Relaxed structures: Ga2Al2N3P

One point defect at a time was put into Ga2Al2N3P: P-on-N antisite (site 2 of 3); P vacancy; Li interstitial. The perfect cell has 32 atoms. Its lattice was held, and the atoms relaxed.

A neutral P-on-N antisite (site 2 of 3) in Ga2Al2N3P (P3m1), 32-atom cell, relaxed in PBEsol (VASP):
{"group": "P3m1", "cell": {"a": 6.576, "c": 10.955}, "sites": [["Al", "1a", 0, 0, 0.0233], ["Al", "1a", 0, 0, 0.5354], ["Al", "3d", 0.0037, 0.5018, 0.989], ["Al", "3d", 0.5013, 0.0026, 0.5305], ["Ga", "1c", "2/3", "1/3", 0.2074], ["Ga", "1c", "2/3", "1/3", 0.7614], ["Ga", "3d", 0.1713, 0.3426, 0.2214], ["Ga", "3d", 0.1812, 0.3625, 0.7512], ["N", "1c", "2/3", "1/3", 0.0305], ["N", "1c", "2/3", "1/3", 0.5812], ["N", "3d", 0.002, 0.501, 0.8146], ["N", "3d", 0.1699, 0.3399, 0.5725], ["N", "3d", 0.1704, 0.3409, 0.0442], ["P", "1a", 0, 0, 0.3155], ["P", "1a", 0, 0, 0.818], ["P", "3d", 0.5054, 0.0108, 0.3191]]}

A neutral P vacancy in Ga2Al2N3P (P3m1), 32-atom cell, relaxed in PBEsol (VASP):
{"group": "P3m1", "cell": {"a": 6.576, "c": 10.955}, "sites": [["Al", "1a", 0, 0, 0.5628], ["Al", "1a", 0, 0, 0.9841], ["Al", "3d", 0.0006, 0.5003, 0.993], ["Al", "3d", 0.5013, 0.0026, 0.5287], ["Ga", "1c", "2/3", "1/3", 0.2201], ["Ga", "1c", "2/3", "1/3", 0.7604], ["Ga", "3d", 0.1373, 0.2747, 0.2176], ["Ga", "3d", 0.1703, 0.3406, 0.7631], ["N", "1a", 0, 0, 0.8061], ["N", "1c", "2/3", "1/3", 0.0386], ["N", "1c", "2/3", "1/3", 0.5794], ["N", "3d", 0.1652, 0.3304, 0.0333], ["N", "3d", 0.1673, 0.3346, 0.5793], ["N", "3d", 0.5007, 0.0013, 0.8161], ["P", "3d", 0.0126, 0.5063, 0.3123]]}

A neutral Li interstitial in Ga2Al2N3P (P3m1), 32-atom cell, relaxed in PBEsol (VASP):
{"group": "P3", "cell": {"a": 6.576, "c": 10.955}, "sites": [["Al", "1a", 0, 0, 0.5321], ["Al", "1a", 0, 0, 0.9938], ["Al", "3d", 0.0048, 0.5004, 0.9884], ["Al", "3d", 0.5025, 0.0074, 0.5424], ["Ga", "1c", "2/3", "1/3", 0.2003], ["Ga", "1c", "2/3", "1/3", 0.7686], ["Ga", "3d", 0.1473, 0.8074, 0.2195], ["Ga", "3d", 0.1643, 0.8332, 0.7625], ["Li", "1b", "1/3", "2/3", 0.3842], ["N", "1a", 0, 0, 0.819], ["N", "1c", "2/3", "1/3", 0.0262], ["N", "1c", "2/3", "1/3", 0.5886], ["N", "3d", 0.0027, 0.4999, 0.8151], ["N", "3d", 0.165, 0.8294, 0.0388], ["N", "3d", 0.165, 0.832, 0.5813], ["P", "1a", 0, 0, 0.3155], ["P", "3d", 0.4864, 0.0248, 0.3225]]}
